CuVP2S6 (C2)

CuVP2S6 was derived from CuCrP2S6 (C2; itself made from AgCrP2Se6 by substitution) by replacing Cr by V.

How was it computed?
VASP relaxed the cell in rev-vdW-DF2, with PBE PAW potentials (P, S, V_sv, Cu), a 500 eV cutoff, Gaussian smearing of 0.1 eV.

Computing times, on virtual CPUs of a shared server
Method | k-points | One run
rev-vdW-DF2 (VASP) | 7×7×5 | 3.9 min on 16 CPUs
One run is the wall time to compute the 10-atom cell from scratch, at fixed geometry with those k-points, plus any analysis of its bands, orbitals and charges, which differs between methods.

A machine-learned potential finds that this structure, once disturbed, distorts and gains at least 14 meV per atom. The density of states is a broadened average over interpolated bands, and can be 20% or more from the value at the Fermi level itself. The formation energy's elemental references include orthorhombic P and the S8 molecule. The spins were started parallel, and another order may lie lower.

Where are the atoms?
data_CuVP2S6
_symmetry_space_group_name_H-M 'C2'
_symmetry_Int_Tables_number 5
_cell_length_a 5.898
_cell_length_b 10.259
_cell_length_c 6.543
_cell_angle_alpha 90
_cell_angle_beta 107.48
_cell_angle_gamma 90
loop_
_atom_site_label
_atom_site_fract_x
_atom_site_fract_y
_atom_site_fract_z
P1 0.057 0.9989 0.1754
S1 0.238 0.3321 0.7498
S2 0.2436 0.1698 0.2534
S3 0.2417 0.4928 0.2459
V1 0 0.328 0
Cu1 0 0.6848 0

What does the calculation predict?
Method | Formation energy (eV/atom) | Spin moment per atom (μB) | Volume per atom (Å³) | Density of states at E_F (states/eV per atom)
rev-vdW-DF2 | −0.476 | 0.20 | 18.88 | 0.49

It has no band gap in rev-vdW-DF2, and the states at the Fermi level are mainly V d.